Relaxed structures: BaTe

Biaxial strain was applied to BaTe in the (001) plane. Positive strain is tensile. The atoms and the rest of the lattice relaxed, so that the only stress is the imposed one.

BaTe (Fm-3m), relaxed in r2SCAN (VASP):
{"group": "Fm-3m", "cell": {"a": 7.062}, "sites": [["Ba", "4a", 0, 0, 0], ["Te", "4b", 0, 0, 0.5]]}

BaTe (Fm-3m), relaxed in WC (ABINIT):
{"group": "Fm-3m", "cell": {"a": 6.958}, "sites": [["Ba", "4a", 0, 0, 0], ["Te", "4b", 0, 0, 0.5]]}

BaTe (Fm-3m), relaxed in LDA (SIESTA):
{"group": "Fm-3m", "cell": {"a": 6.856}, "sites": [["Ba", "4a", 0, 0, 0], ["Te", "4b", 0, 0, 0.5]]}

BaTe (Fm-3m), -1.5% biaxial strain in the (001) plane, relaxed in r2SCAN (VASP):
{"group": "I4/mmm", "cell": {"a": 4.919, "c": 7.09}, "sites": [["Ba", "2a", 0, 0, 0], ["Te", "2b", 0, 0, 0.5]]}

BaTe (Fm-3m), -1.5% biaxial strain in the (001) plane, relaxed in PBEsol (GPAW):
{"group": "I4/mmm", "cell": {"a": 4.843, "c": 6.976}, "sites": [["Ba", "2a", 0, 0, 0], ["Te", "2b", 0, 0, 0.5]]}

BaTe (Fm-3m), -1.5% biaxial strain in the (001) plane, relaxed in WC (ABINIT):
{"group": "I4/mmm", "cell": {"a": 4.846, "c": 6.981}, "sites": [["Ba", "2a", 0, 0, 0], ["Te", "2b", 0, 0, 0.5]]}

BaTe (Fm-3m), -1.5% biaxial strain in the (001) plane, relaxed in LDA (SIESTA):
{"group": "I4/mmm", "cell": {"a": 4.775, "c": 6.876}, "sites": [["Ba", "2a", 0, 0, 0], ["Te", "2b", 0, 0, 0.5]]}

BaTe (Fm-3m), -0.75% biaxial strain in the (001) plane, relaxed in r2SCAN (VASP):
{"group": "I4/mmm", "cell": {"a": 4.956, "c": 7.076}, "sites": [["Ba", "2a", 0, 0, 0], ["Te", "2b", 0, 0, 0.5]]}

BaTe (Fm-3m), -0.75% biaxial strain in the (001) plane, relaxed in PBEsol (GPAW):
{"group": "I4/mmm", "cell": {"a": 4.88, "c": 6.965}, "sites": [["Ba", "2a", 0, 0, 0], ["Te", "2b", 0, 0, 0.5]]}

BaTe (Fm-3m), -0.75% biaxial strain in the (001) plane, relaxed in WC (ABINIT):
{"group": "I4/mmm", "cell": {"a": 4.883, "c": 6.97}, "sites": [["Ba", "2a", 0, 0, 0], ["Te", "2b", 0, 0, 0.5]]}

BaTe (Fm-3m), -0.75% biaxial strain in the (001) plane, relaxed in LDA (SIESTA):
{"group": "I4/mmm", "cell": {"a": 4.812, "c": 6.866}, "sites": [["Ba", "2a", 0, 0, 0], ["Te", "2b", 0, 0, 0.5]]}

BaTe (Fm-3m), +0.75% biaxial strain in the (001) plane, relaxed in r2SCAN (VASP):
{"group": "I4/mmm", "cell": {"a": 5.031, "c": 7.048}, "sites": [["Ba", "2a", 0, 0, 0], ["Te", "2b", 0, 0, 0.5]]}

BaTe (Fm-3m), +0.75% biaxial strain in the (001) plane, relaxed in PBEsol (GPAW):
{"group": "I4/mmm", "cell": {"a": 4.954, "c": 6.942}, "sites": [["Ba", "2a", 0, 0, 0], ["Te", "2b", 0, 0, 0.5]]}

BaTe (Fm-3m), +0.75% biaxial strain in the (001) plane, relaxed in WC (ABINIT):
{"group": "I4/mmm", "cell": {"a": 4.956, "c": 6.948}, "sites": [["Ba", "2a", 0, 0, 0], ["Te", "2b", 0, 0, 0.5]]}

BaTe (Fm-3m), +0.75% biaxial strain in the (001) plane, relaxed in LDA (SIESTA):
{"group": "I4/mmm", "cell": {"a": 4.884, "c": 6.846}, "sites": [["Ba", "2a", 0, 0, 0], ["Te", "2b", 0, 0, 0.5]]}

BaTe (Fm-3m), +1.5% biaxial strain in the (001) plane, relaxed in r2SCAN (VASP):
{"group": "I4/mmm", "cell": {"a": 5.068, "c": 7.034}, "sites": [["Ba", "2a", 0, 0, 0], ["Te", "2b", 0, 0, 0.5]]}

BaTe (Fm-3m), +1.5% biaxial strain in the (001) plane, relaxed in PBEsol (GPAW):
{"group": "I4/mmm", "cell": {"a": 4.991, "c": 6.931}, "sites": [["Ba", "2a", 0, 0, 0], ["Te", "2b", 0, 0, 0.5]]}

BaTe (Fm-3m), +1.5% biaxial strain in the (001) plane, relaxed in WC (ABINIT):
{"group": "I4/mmm", "cell": {"a": 4.993, "c": 6.938}, "sites": [["Ba", "2a", 0, 0, 0], ["Te", "2b", 0, 0, 0.5]]}

BaTe (Fm-3m), +1.5% biaxial strain in the (001) plane, relaxed in LDA (SIESTA):
{"group": "I4/mmm", "cell": {"a": 4.921, "c": 6.836}, "sites": [["Ba", "2a", 0, 0, 0], ["Te", "2b", 0, 0, 0.5]]}

BaTe (Fm-3m), +1.5% biaxial strain in the (001) plane, other dimensions held, relaxed in r2SCAN (VASP):
{"group": "I4/mmm", "cell": {"a": 5.068, "c": 7.062}, "sites": [["Ba", "2a", 0, 0, 0], ["Te", "2b", 0, 0, 0.5]]}

BaTe (Fm-3m), +1.5% biaxial strain in the (001) plane, other dimensions held, relaxed in PBEsol (GPAW):
{"group": "I4/mmm", "cell": {"a": 4.991, "c": 6.954}, "sites": [["Ba", "2a", 0, 0, 0], ["Te", "2b", 0, 0, 0.5]]}

BaTe (Fm-3m), +1.5% biaxial strain in the (001) plane, other dimensions held, relaxed in WC (ABINIT):
{"group": "I4/mmm", "cell": {"a": 4.993, "c": 6.957}, "sites": [["Ba", "2a", 0, 0, 0], ["Te", "2b", 0, 0, 0.5]]}

BaTe (Fm-3m), +1.5% biaxial strain in the (001) plane, other dimensions held, relaxed in LDA (SIESTA):
{"group": "I4/mmm", "cell": {"a": 4.921, "c": 6.856}, "sites": [["Ba", "2a", 0, 0, 0], ["Te", "2b", 0, 0, 0.5]]}
